Relaxed structures: V3Mn3Sn2

Biaxial strain was applied to V3Mn3Sn2 in the (001) plane. Positive strain is tensile. Indices refer to the conventional cell of the ordered crystal (Amm2). On the hexagonal axes of the simpler crystal in which V and Mn aren't told apart, (001) is of the type {10-10}. The atoms and the rest of the lattice relaxed, so that the only stress is the imposed one.

V3Mn3Sn2 (Amm2), -1.6% biaxial strain in the (001) plane, spin-polarized, relaxed in PBEsol (VASP):
{"group": "Amm2", "cell": {"a": 4.285, "b": 5.441, "c": 9.57}, "sites": [["Mn", "2b", 0.5, 0, 0.1406], ["Mn", "4d", 0, 0.2306, 0.0716], ["Sn", "2a", 0, 0, 0.3221], ["Sn", "2b", 0.5, 0, 0.6715], ["V", "2a", 0, 0, 0.8591], ["V", "4e", 0.5, 0.2247, 0.9317]]}

V3Mn3Sn2 (Amm2), -0.8% biaxial strain in the (001) plane, spin-polarized, relaxed in PBEsol (VASP):
{"group": "Amm2", "cell": {"a": 4.319, "b": 5.485, "c": 9.489}, "sites": [["Mn", "2b", 0.5, 0, 0.14], ["Mn", "4d", 0, 0.2303, 0.072], ["Sn", "2a", 0, 0, 0.3233], ["Sn", "2b", 0.5, 0, 0.6706], ["V", "2a", 0, 0, 0.8601], ["V", "4e", 0.5, 0.2248, 0.931]]}

V3Mn3Sn2 (Amm2), +0.8% biaxial strain in the (001) plane, spin-polarized, relaxed in PBEsol (VASP):
{"group": "Amm2", "cell": {"a": 4.389, "b": 5.573, "c": 9.34}, "sites": [["Mn", "2b", 0.5, 0, 0.1348], ["Mn", "4d", 0, 0.232, 0.0737], ["Sn", "2a", 0, 0, 0.325], ["Sn", "2b", 0.5, 0, 0.6698], ["V", "2a", 0, 0, 0.8645], ["V", "4e", 0.5, 0.2281, 0.9293]]}

V3Mn3Sn2 (Amm2), +1.6% biaxial strain in the (001) plane, spin-polarized, relaxed in PBEsol (VASP):
{"group": "Amm2", "cell": {"a": 4.424, "b": 5.618, "c": 9.266}, "sites": [["Mn", "2b", 0.5, 0, 0.1326], ["Mn", "4d", 0, 0.2321, 0.0748], ["Sn", "2a", 0, 0, 0.3264], ["Sn", "2b", 0.5, 0, 0.6688], ["V", "2a", 0, 0, 0.8661], ["V", "4e", 0.5, 0.2293, 0.9282]]}

V3Mn3Sn2 (Amm2), +1.6% biaxial strain in the (001) plane, other dimensions held, spin-polarized, relaxed in PBEsol (VASP):
{"group": "Amm2", "cell": {"a": 4.424, "b": 5.618, "c": 9.413}, "sites": [["Mn", "2b", 0.5, 0, 0.1303], ["Mn", "4d", 0, 0.2315, 0.0741], ["Sn", "2a", 0, 0, 0.3248], ["Sn", "2b", 0.5, 0, 0.6704], ["V", "2a", 0, 0, 0.8669], ["V", "4e", 0.5, 0.2289, 0.9297]]}
